Relaxed structures: Ag2S

One point defect at a time was put into strained Ag2S: S vacancy; Ag vacancy (3-fold site); S-on-Ag antisite (3-fold site). The perfect cell has 24 atoms. Its lattice was held, and the atoms relaxed.

A neutral S vacancy in Ag2S (Cmcm), under -2.4% of biaxial strain in the (001) plane, 24-atom cell, relaxed in PBEsol (VASP):
23
Lattice="-3.1087 7.5438 0 -8.1592 -0.0028 0 2.5252 3.7733 7.5017" pbc="T T T"
Ag -8.403 5.806 0.067
S -2.985 4.769 1.361
Ag -3.01 7.173 1.454
Ag -4.857 3.244 1.736
S -6.863 5.193 1.787
S -1.641 1.355 1.896
Ag -7.091 7.701 2.047
Ag -0.628 3.625 2.093
S -6.212 1.277 2.172
Ag -3.656 5.169 3.671
Ag -2.827 2.252 3.777
Ag -7.714 5.53 4.058
Ag -2.248 9.662 4.223
S -5.274 6.093 5.235
S -1.566 5.911 5.4
Ag -8.428 7.963 5.514
Ag -4.253 8.254 5.579
Ag -0.973 3.454 5.74
S -7.274 10.064 5.715
Ag -6.32 3.983 6.138
Ag -2.346 9.263 7.243
Ag -0.347 5.651 7.44
Ag -4.461 5.807 7.49

A neutral Ag vacancy (3-fold site) in Ag2S (Cmcm), under -2.4% of biaxial strain in the (001) plane, 24-atom cell, relaxed in PBEsol (VASP):
23
Lattice="-3.1087 7.5438 0 -8.1592 -0.0028 0 2.5252 3.7733 7.5017" pbc="T T T"
Ag -8.155 5.424 0.072
S -1.787 1.464 1.646
Ag -2.959 7.474 1.736
Ag -4.866 3.176 1.879
S -3.233 4.996 1.878
Ag -6.473 7.11 1.9
S -8.82 8.429 1.897
S -7 4.74 2.058
Ag -1.075 3.798 2.308
Ag -4.452 5.802 3.788
Ag -5.934 9.341 3.75
Ag -1.805 9.354 3.79
Ag -7.899 5.637 4.187
S -1.762 6.364 5.325
S 0.059 2.858 5.546
Ag -2.69 4.167 5.547
Ag -3.836 8.048 5.554
Ag -5.728 3.916 5.685
S -5.767 6.452 5.717
S -7.089 9.694 5.773
Ag -0.586 5.824 7.282
Ag -4.29 5.688 7.486
Ag -1.947 9.472 7.452

A neutral S-on-Ag antisite (3-fold site) in Ag2S (Cmcm), under -2.4% of biaxial strain in the (001) plane, 24-atom cell, relaxed in PBEsol (VASP):
24
Lattice="-3.1087 7.5438 0 -8.1592 -0.0028 0 2.5252 3.7733 7.5017" pbc="T T T"
Ag -4.32 5.165 0.105
Ag -8.349 5.781 0.146
Ag -6.827 7.9 1.47
S -6.062 1.013 1.585
S -1.452 1.093 1.674
Ag -0.574 3.404 1.852
Ag -2.707 6.775 1.895
Ag -5.74 3.518 2.09
S -3.346 4.364 2.106
S -7.408 5.382 2.285
Ag -2.632 2.141 3.525
Ag -1.894 9.052 3.752
Ag -0.752 6.195 4.035
Ag -3.468 5.386 4.287
S -5.813 6.297 5.073
Ag -5.767 3.866 5.217
Ag -4.235 8.098 5.374
S -6.968 9.843 5.586
S -8.26 8.152 5.709
S -2.829 10.028 5.755
Ag -1.352 4.132 6.028
S -2.199 6.302 6.185
Ag 0.64 6.054 7.034
Ag -4.646 5.832 7.199
